Relaxed structures: Co3Sn2S2

One point defect at a time was put into Co3Sn2S2: S vacancy; Co vacancy. The perfect cell has 28 atoms. Its lattice was held, and the atoms relaxed.

A neutral S vacancy in Co3Sn2S2 (R-3m), 28-atom cell, spin-polarized, relaxed in PBE (Quantum ESPRESSO):
{"group": "R3m", "cell": {"a": 10.773, "c": 13.185}, "sites": [["Co", "9b", 0.0792, 0.1584, 0.1635], ["Co", "9b", 0.1686, 0.0843, 0.8314], ["Co", "18c", 0.0842, 0.4173, 0.1655], ["S", "3a", 0, 0, 0.7195], ["S", "9b", 0.0006, 0.5003, 0.2792], ["S", "9b", 0.0037, 0.5019, 0.7211], ["Sn", "3a", 0, 0, 0.5114], ["Sn", "3a", 0, 0, 0.9964], ["Sn", "9b", 0.0141, 0.507, 0.998], ["Sn", "9b", 0.1694, 0.3388, 0.8397]]}

A neutral Co vacancy in Co3Sn2S2 (R-3m), 28-atom cell, spin-polarized, relaxed in PBE (Quantum ESPRESSO):
{"group": "C2/m", "cell": {"a": 10.768, "b": 10.773, "c": 7.616, "beta": 90.04}, "sites": [["Co", "2a", 0, 0, 0], ["Co", "4f", 0.25, 0.25, 0.5], ["Co", "8j", 0.119, 0.3722, 0.7558], ["Co", "8j", 0.1288, 0.1231, 0.7508], ["S", "4i", 0.0295, 0, 0.2791], ["S", "4i", 0.038, 0.5, 0.256], ["S", "8j", 0.2216, 0.2457, 0.2209], ["Sn", "4g", 0, 0.2496, 0], ["Sn", "4h", 0, 0.2487, 0.5], ["Sn", "4i", 0.2304, 0.5, 0.4904], ["Sn", "4i", 0.2369, 0.5, 0.0052]]}
